Relaxed structures: BaSrRu2O6

In BaSrRu2O6, every Ba atom was replaced by Ca or Pb. Each began in the structure of BaSrRu2O6, and the atoms and the lattice relaxed within its symmetry.

BaSrRu2O6 (Amm2), relaxed in revPBE (Quantum ESPRESSO):
{"group": "Amm2", "cell": {"a": 7.581, "b": 3.299, "c": 10.584}, "sites": [["Ba", "2a", 0, 0, 0.7519], ["O", "2a", 0, 0, 0.0429], ["O", "2b", 0.5, 0, 0.944], ["O", "4c", 0.2165, 0, 0.385], ["O", "4c", 0.3003, 0, 0.6172], ["Ru", "4c", 0.2535, 0, 0.0018], ["Sr", "2b", 0.5, 0, 0.2532]]}

BaSrRu2O6 (Amm2), relaxed in LDA (SIESTA):
{"group": "Amm2", "cell": {"a": 7.413, "b": 3.22, "c": 10.205}, "sites": [["Ba", "2a", 0, 0, 0.7517], ["O", "2a", 0, 0, 0.0455], ["O", "2b", 0.5, 0, 0.9417], ["O", "4c", 0.2149, 0, 0.385], ["O", "4c", 0.3023, 0, 0.6177], ["Ru", "4c", 0.2542, 0, 0.002], ["Sr", "2b", 0.5, 0, 0.252]]}

CaSrRu2O6 (Amm2), spin-polarized, relaxed in LDA (SIESTA):
{"group": "Amm2", "cell": {"a": 7.256, "b": 3.158, "c": 9.715}, "sites": [["Ca", "2a", 0, 0, 0.7474], ["O", "2a", 0, 0, 0.0723], ["O", "2b", 0.5, 0, 0.9413], ["O", "4c", 0.1916, 0, 0.3763], ["O", "4c", 0.2916, 0, 0.6218], ["Ru", "4c", 0.2452, 0, 0.9976], ["Sr", "2b", 0.5, 0, 0.2477]]}

PbSrRu2O6 (Amm2), relaxed in revPBE (Quantum ESPRESSO):
{"group": "Amm2", "cell": {"a": 7.524, "b": 3.265, "c": 10.408}, "sites": [["O", "2a", 0, 0, 0.0561], ["O", "2b", 0.5, 0, 0.9435], ["O", "4c", 0.2111, 0, 0.3828], ["O", "4c", 0.2943, 0, 0.62], ["Pb", "2a", 0, 0, 0.743], ["Ru", "4c", 0.2513, 0, 0.9999], ["Sr", "2b", 0.5, 0, 0.2519]]}

PbSrRu2O6 (Amm2), relaxed in LDA (SIESTA):
{"group": "Amm2", "cell": {"a": 7.357, "b": 3.2, "c": 10.031}, "sites": [["O", "2a", 0, 0, 0.0569], ["O", "2b", 0.5, 0, 0.9424], ["O", "4c", 0.2099, 0, 0.3812], ["O", "4c", 0.295, 0, 0.6204], ["Pb", "2a", 0, 0, 0.7475], ["Ru", "4c", 0.2512, 0, 0.9999], ["Sr", "2b", 0.5, 0, 0.2503]]}

PbSrRu2O6 (Amm2), held on the lattice of BaSrRu2O6, relaxed in PBEsol (VASP):
{"group": "Amm2", "cell": {"a": 7.45, "b": 3.24, "c": 10.281}, "sites": [["O", "2a", 0, 0, 0.0564], ["O", "2b", 0.5, 0, 0.9439], ["O", "4c", 0.2106, 0, 0.3833], ["O", "4c", 0.2935, 0, 0.619], ["Pb", "2a", 0, 0, 0.7443], ["Ru", "4c", 0.2509, 0, 0.9997], ["Sr", "2b", 0.5, 0, 0.2511]]}

PbSrRu2O6 (Amm2), held on the lattice of BaSrRu2O6, relaxed in LDA (SIESTA):
{"group": "Amm2", "cell": {"a": 7.414, "b": 3.22, "c": 10.204}, "sites": [["O", "2a", 0, 0, 0.0564], ["O", "2b", 0.5, 0, 0.9426], ["O", "4c", 0.2108, 0, 0.3831], ["O", "4c", 0.2948, 0, 0.619], ["Pb", "2a", 0, 0, 0.7457], ["Ru", "4c", 0.2513, 0, 0.9999], ["Sr", "2b", 0.5, 0, 0.2511]]}
